Computed properties of ZrTi5O8 (Cmmm)

This crystal was derived from Ti3O4 (I4/mmm) by replacing 16.7% of the Ti by Zr in an ordered pattern.

How was it computed?
Structure relaxed by r2SCAN in the program VASP. Relaxed separately: PBEsol (VASP).

Computing times, on virtual CPUs of a shared AMD EPYC server
Method | k-points | One run
r2SCAN (VASP) | 7×7×6 | not given
PBEsol (VASP) | 7×7×6 | not given
PBEsol+DMFT (w2dynamics) | 8×8×6 | 18 min on 8 CPUs
One run is the wall time to compute the 14-atom cell from scratch, at fixed geometry with those k-points, plus any analysis of its bands, orbitals and charges, which differs between methods. DMFT's k-points and times are for primitive cells, which can have fewer atoms, and one run covers its bands and all the iterations of its loop.

Optical values are for the mean permittivity over polarisations, from direct transitions, broadened by 0.1 eV or more, and lack excitons, local fields and phonons. They have a k-mesh of their own (10×10×8), which can leave them a few per cent off. Free electrons have Gaussian fillings of 0.2 eV here, and an assumed damping of 0.1 eV. In tests on known metals, the reflectance of orange or red light was typically 5 points off, but up to 30 in coloured ones such as copper and gold. A good reflector's index mostly follows from the damping, and can be several times off. In tests on known crystals, the index and extinction at 193 nm were typically 0.1 off, and at times 0.6. The density of states is a broadened average over interpolated bands, and can be 20% or more from the value at the Fermi level itself.

Where are the atoms?
Orthorhombic, Cmmm (No. 65), with a = 5.922 Å, b = 8.312 Å, c = 5.907 Å
O 8o (0.255, 0, 0.258), 4i (0, 0.263, 0), 4j (0, 0.247, 1/2)
Zr 2a (0, 0, 0)
Ti 2c (0, 1/2, 1/2), 8m (1/4, 1/4, 0.253)

What does the calculation predict?
Formation energy (eV/atom): r2SCAN gives −3.037, PBEsol gives −2.932
Volume per atom (Å³): r2SCAN gives 10.38, PBEsol gives 10.15
Reflectance at 589 nm (%): r2SCAN gives 80.9, PBEsol gives 79.1
Refractive index at 589 nm: r2SCAN gives 0.56, PBEsol gives 0.65
Extinction coefficient at 193 nm: r2SCAN gives 0.46, PBEsol gives 0.87
Density of states within 0.4 eV of E_F (states/eV per atom): r2SCAN gives 0.39, PBEsol gives 0.38

It has no band gap in r2SCAN, and the states at the Fermi level are mainly Ti d. Dynamical mean-field theory (PBEsol+DMFT in w2dynamics; U = 4.6 eV and J = 0.57 eV on Ti d; a static U of 8 eV on O p) describes the paramagnet at 600 K. Such results depend on U and J, and some true Mott insulators stay metals. The paramagnet is a Fermi liquid. It has a mass enhancement of 1.3 and no large unscreened d moment.

What is known of its stability?
Its r2SCAN energy of mixing from Ti3O4 and Zr3O4 in the I4/mmm structure is +19 meV/atom.